Relaxed structures: Ba2InO4

Films of Ba2InO4 were cut with (001) or (100) faces. Each has the bulk's composition, and bare surfaces. Indices refer to the conventional cell of the ordered crystal (I4/mmm). The in-plane lattice was held at the bulk's, and all atoms relaxed.

Ba2InO4 (I4/mmm), relaxed in PBEsol (Quantum ESPRESSO):
{"group": "I4/mmm", "cell": {"a": 4.202, "c": 13.18}, "sites": [["Ba", "4e", 0, 0, 0.3564], ["In", "2a", 0, 0, 0], ["O", "4c", 0, 0.5, 0], ["O", "4e", 0, 0, 0.1627]]}

Ba2InO4 (I4/mmm), relaxed in LDA (SIESTA):
{"group": "I4/mmm", "cell": {"a": 4.178, "c": 13.125}, "sites": [["Ba", "4e", 0, 0, 0.3571], ["In", "2a", 0, 0, 0], ["O", "4c", 0, 0.5, 0], ["O", "4e", 0, 0, 0.1644]]}

The (001) surface of Ba2InO4 (I4/mmm), 13.1 Å film, relaxed in r2SCAN (VASP):
14
Lattice="4.2274 0 0 0 4.2274 0 0 0 23.8583" pbc="T T F"
O 2.114 2.114 6.47
Ba 0 0 6.722
O 2.114 0 8.567
O 0 2.114 8.567
In 2.114 2.114 8.617
Ba 0 0 10.523
O 2.114 2.114 10.765
O 0 0 13.093
Ba 2.114 2.114 13.336
In 0 0 15.242
O 2.114 0 15.291
O 0 2.114 15.291
Ba 2.114 2.114 17.136
O 0 0 17.389

The (001) surface of Ba2InO4 (I4/mmm), 13.1 Å film, relaxed in PBEsol (Quantum ESPRESSO):
14
Lattice="4.2015 0 0 0 4.2015 0 0 0 23.8583" pbc="T T F"
O 2.101 2.101 6.509
Ba 0 0 6.762
O 2.101 0 8.59
O 0 2.101 8.59
In 2.101 2.101 8.642
Ba 0 0 10.532
O 2.101 2.101 10.777
O 0 0 13.082
Ba 2.101 2.101 13.327
In 0 0 15.217
O 2.101 0 15.268
O 0 2.101 15.268
Ba 2.101 2.101 17.097
O 0 0 17.349

The (001) surface of Ba2InO4 (I4/mmm), 13.1 Å film, relaxed in LDA (SIESTA):
14
Lattice="4.1787 0 0 0 4.1787 0 0 0 23.8583" pbc="T T F"
O 2.089 2.089 6.515
Ba 0 0 6.804
O 2.089 0 8.598
O 0 2.089 8.598
In 2.089 2.089 8.666
Ba 0 0 10.53
O 2.089 2.089 10.807
O 0 0 13.052
Ba 2.089 2.089 13.328
In 0 0 15.192
O 2.089 0 15.26
O 0 2.089 15.26
Ba 2.089 2.089 17.055
O 0 0 17.343

The (100) surface of Ba2InO4 (I4/mmm), 10.5 Å film, relaxed in r2SCAN (VASP):
35
Lattice="13.2729 0 0 0 4.2274 0 0 0 21.4217" pbc="T T F"
O 0 0 6.359
O 6.636 0 6.422
In 6.636 2.114 6.464
Ba 1.954 2.114 6.663
O 4.524 2.114 6.675
O 8.749 2.114 6.675
Ba 11.319 2.114 6.663
In 0 0 8.542
O 2.176 0 8.477
O 11.097 0 8.477
Ba 4.762 0 8.578
Ba 8.511 0 8.578
O 0 2.114 8.585
O 6.636 2.114 8.613
O 0 0 10.711
O 6.636 0 10.711
Ba 1.893 2.114 10.711
O 4.455 2.114 10.711
In 6.636 2.114 10.711
O 8.818 2.114 10.711
Ba 11.379 2.114 10.711
Ba 4.762 0 12.843
Ba 8.511 0 12.843
O 0 2.114 12.837
O 6.636 2.114 12.808
In 0 0 12.88
O 2.176 0 12.945
O 11.097 0 12.945
O 4.524 2.114 14.747
O 8.749 2.114 14.747
Ba 1.954 2.114 14.759
Ba 11.319 2.114 14.759
O 6.636 0 15
In 6.636 2.114 14.957
O 0 0 15.063

The (100) surface of Ba2InO4 (I4/mmm), 10.5 Å film, relaxed in PBEsol (Quantum ESPRESSO):
35
Lattice="13.1823 0 0 0 4.2015 0 0 0 21.4217" pbc="T T F"
O 0 0 6.383
O 6.591 0 6.451
In 6.591 2.101 6.488
Ba 1.935 2.101 6.695
O 4.492 2.101 6.708
O 8.691 2.101 6.708
Ba 11.247 2.101 6.695
O 2.163 0 8.49
O 11.019 0 8.49
In 0 0 8.553
Ba 4.733 0 8.593
Ba 8.449 0 8.593
O 0 2.101 8.609
O 6.591 2.101 8.627
O 0 0 10.711
O 6.591 0 10.711
Ba 1.876 2.101 10.711
O 4.423 2.101 10.711
In 6.591 2.101 10.711
O 8.759 2.101 10.711
Ba 11.306 2.101 10.711
Ba 4.733 0 12.828
Ba 8.449 0 12.828
O 0 2.101 12.813
O 6.591 2.101 12.795
In 0 0 12.869
O 2.163 0 12.932
O 11.019 0 12.932
Ba 1.935 2.101 14.726
O 4.492 2.101 14.713
O 8.691 2.101 14.713
Ba 11.247 2.101 14.726
In 6.591 2.101 14.933
O 0 0 15.039
O 6.591 0 14.971

The (100) surface of Ba2InO4 (I4/mmm), 10.5 Å film, relaxed in LDA (SIESTA):
35
Lattice="13.1247 0 0 0 4.1787 0 0 0 21.4217" pbc="T T F"
O 0 0 6.411
O 6.562 0 6.477
In 6.562 2.089 6.491
Ba 1.918 2.089 6.754
O 4.445 2.089 6.82
O 8.679 2.089 6.82
Ba 11.207 2.089 6.754
O 2.168 0 8.509
O 10.956 0 8.509
In 0 0 8.571
Ba 4.72 0 8.616
Ba 8.404 0 8.616
O 0 2.089 8.642
O 6.562 2.089 8.625
O 0 0 10.711
O 6.562 0 10.711
Ba 1.857 2.089 10.711
O 4.392 2.089 10.711
In 6.562 2.089 10.711
O 8.733 2.089 10.711
Ba 11.267 2.089 10.711
Ba 4.72 0 12.806
Ba 8.404 0 12.806
O 0 2.089 12.78
O 6.562 2.089 12.797
In 0 0 12.851
O 2.168 0 12.913
O 10.956 0 12.913
O 4.445 2.089 14.601
O 8.679 2.089 14.601
Ba 1.918 2.089 14.668
Ba 11.207 2.089 14.668
O 6.562 0 14.945
In 6.562 2.089 14.931
O 0 0 15.011
